Relaxed structures: IrRh2Ni2Al5

Films of IrRh2Ni2Al5 with (11-20) faces were cut to different thicknesses. Each has the bulk's composition, and bare surfaces. The in-plane lattice was held at the bulk's, and all atoms relaxed.

The (11-20) surface of IrRh2Ni2Al5 (R3m), 4.2 Å film, relaxed in r2SCAN:
20
Lattice="8.8519 0.0005 0 -1.9542 6.9329 0 0 0 15.0769" pbc="T T F"
Al 0.495 1.364 6.417
Al 6.432 5.576 6.428
Al 4.428 0.009 6.521
Rh 2.908 2.03 6.542
Al 5.416 2.77 6.485
Al 1.453 4.154 6.463
Rh 3.927 4.867 6.488
Ir 6.936 0.752 6.589
Ni -0.933 3.499 6.624
Ni -0.022 6.179 6.652
Ni 0.956 2.712 8.425
Ni 0.044 0.033 8.453
Ir 5.958 4.218 8.488
Rh 1.931 5.496 8.535
Al 2.43 0.688 8.614
Rh 4.904 1.401 8.589
Al 7.409 2.11 8.649
Al 3.451 3.475 8.556
Al 4.439 6.237 8.592
Al -0.483 4.831 8.66

The (11-20) surface of IrRh2Ni2Al5 (R3m), 4.2 Å film, relaxed in PBEsol:
20
Lattice="8.8395 0 0 -1.9518 6.9246 0 0 0 15.0769" pbc="T T F"
Al 0.495 1.366 6.398
Al 1.454 4.153 6.443
Al 6.423 5.561 6.411
Al 4.421 0.011 6.493
Al 5.405 2.765 6.461
Rh 3.924 4.86 6.506
Ir 6.927 0.743 6.599
Rh 2.901 2.036 6.561
Ni -0.933 3.488 6.64
Ni -0.022 6.179 6.662
Ni 0.043 0.026 8.437
Ni 0.954 2.716 8.415
Ir 5.951 4.205 8.478
Rh 1.925 5.498 8.516
Al 2.43 0.691 8.634
Rh 4.899 1.397 8.57
Al 3.445 3.473 8.584
Al 4.429 6.227 8.616
Al 7.399 2.098 8.666
Al -0.481 4.829 8.679

The (11-20) surface of IrRh2Ni2Al5 (R3m), 6.2 Å film, relaxed in r2SCAN:
30
Lattice="8.8519 0.0005 0 -1.9542 6.9329 0 0 0 17.1537" pbc="T T F"
Al 4.417 0.001 6.417
Al 0.49 1.37 6.401
Al 5.424 2.773 6.423
Al 1.448 4.162 6.432
Al 6.449 5.563 6.423
Ir 6.939 0.725 6.564
Rh 2.885 2.054 6.576
Rh 3.944 4.857 6.564
Ni -0.949 3.478 6.655
Ni -0.003 6.219 6.655
Al 2.419 0.706 8.577
Rh 4.893 1.387 8.577
Al 7.411 2.056 8.577
Ni 0.947 2.774 8.577
Al 3.43 3.466 8.577
Ir 5.965 4.173 8.577
Al -0.474 4.853 8.577
Rh 1.934 5.539 8.577
Al 4.459 6.256 8.577
Ni -1.906 6.917 8.577
Ni -0.949 3.478 10.498
Ni -0.003 6.219 10.499
Ir 6.939 0.725 10.59
Rh 2.885 2.054 10.578
Rh 3.944 4.857 10.59
Al 4.417 0.001 10.737
Al 5.424 2.773 10.731
Al 1.448 4.162 10.722
Al 6.449 5.563 10.73
Al 0.49 1.37 10.753

The (11-20) surface of IrRh2Ni2Al5 (R3m), 6.2 Å film, relaxed in PBEsol:
30
Lattice="8.8395 0 0 -1.9518 6.9246 0 0 0 17.1537" pbc="T T F"
Al 4.41 0.003 6.411
Al 0.491 1.37 6.395
Al 5.412 2.768 6.415
Al 1.448 4.158 6.428
Al 6.439 5.551 6.42
Ir 6.927 0.72 6.566
Rh 2.885 2.056 6.581
Rh 3.938 4.853 6.571
Ni -0.951 3.466 6.659
Ni -0.001 6.218 6.659
Al 2.414 0.707 8.577
Rh 4.888 1.386 8.577
Al 7.405 2.051 8.577
Ni 0.95 2.775 8.577
Al 3.423 3.464 8.577
Ir 5.955 4.163 8.577
Al -0.473 4.846 8.577
Rh 1.931 5.538 8.577
Al 4.452 6.247 8.577
Ni -1.907 6.904 8.577
Ni -0.951 3.466 10.495
Ni -0.001 6.218 10.495
Ir 6.927 0.72 10.588
Rh 2.885 2.056 10.573
Rh 3.938 4.853 10.583
Al 4.41 0.003 10.743
Al 5.412 2.768 10.739
Al 1.448 4.158 10.726
Al 6.439 5.551 10.734
Al 0.491 1.37 10.759

The (11-20) surface of IrRh2Ni2Al5 (R3m), 8.3 Å film, relaxed in r2SCAN:
40
Lattice="8.8519 0.0005 0 -1.9542 6.9329 0 0 0 19.2306" pbc="T T F"
Al 4.421 0.001 6.402
Al 0.492 1.372 6.402
Al 5.422 2.771 6.398
Al 1.449 4.156 6.423
Al 6.449 5.569 6.416
Ir 6.935 0.735 6.558
Rh 2.898 2.038 6.571
Rh 3.942 4.855 6.551
Ni -0.949 3.488 6.651
Ni -0.003 6.213 6.653
Al 3.425 3.468 8.533
Al 4.455 6.251 8.539
Al 2.412 0.699 8.563
Rh 4.904 1.389 8.615
Al 7.424 2.065 8.562
Ni 0.967 2.785 8.621
Ir 5.961 4.165 8.594
Al -0.476 4.854 8.58
Rh 1.927 5.548 8.608
Ni -1.929 6.911 8.641
Ir 6.938 0.699 10.636
Rh 2.904 2.081 10.622
Ni -0.952 3.445 10.59
Rh 3.927 4.855 10.616
Ni -0.01 6.252 10.61
Al 4.402 0.001 10.697
Al 0.501 1.388 10.651
Al 5.432 2.785 10.691
Al 1.435 4.165 10.667
Al 6.447 5.532 10.669
Ni 0.028 0.022 12.58
Ni 0.974 2.747 12.577
Rh 4.919 1.389 12.68
Ir 5.958 4.202 12.672
Rh 1.921 5.504 12.659
Al 2.426 0.689 12.807
Al 7.426 2.102 12.814
Al 3.444 3.467 12.829
Al -0.485 4.839 12.829
Al 4.445 6.237 12.832

The (11-20) surface of IrRh2Ni2Al5 (R3m), 8.3 Å film, relaxed in PBEsol:
40
Lattice="8.8395 0 0 -1.9518 6.9246 0 0 0 19.2306" pbc="T T F"
Al 4.414 0.002 6.396
Al 0.494 1.372 6.397
Al 5.41 2.766 6.389
Al 1.447 4.151 6.421
Al 6.441 5.558 6.413
Ir 6.924 0.729 6.565
Rh 2.895 2.041 6.58
Rh 3.937 4.85 6.559
Ni -0.952 3.476 6.657
Ni 0 6.212 6.659
Al 3.418 3.465 8.541
Al 4.448 6.242 8.547
Al 2.406 0.701 8.569
Rh 4.898 1.388 8.612
Al 7.417 2.059 8.568
Ni 0.97 2.788 8.622
Ir 5.951 4.155 8.591
Al -0.475 4.848 8.583
Rh 1.927 5.546 8.606
Ni -1.932 6.897 8.641
Ir 6.927 0.693 10.639
Al 0.501 1.386 10.648
Rh 2.903 2.084 10.625
Ni -0.956 3.434 10.59
Rh 3.922 4.85 10.618
Ni -0.006 6.25 10.609
Al 4.394 0.003 10.689
Al 5.424 2.78 10.683
Al 1.43 4.163 10.661
Al 6.441 5.521 10.663
Ni 0.024 0.013 12.574
Ni 0.976 2.75 12.572
Rh 4.913 1.388 12.671
Ir 5.948 4.191 12.666
Rh 1.92 5.504 12.651
Al 2.423 0.689 12.81
Al 7.417 2.096 12.818
Al 3.438 3.464 12.835
Al -0.482 4.834 12.833
Al 4.434 6.228 12.841
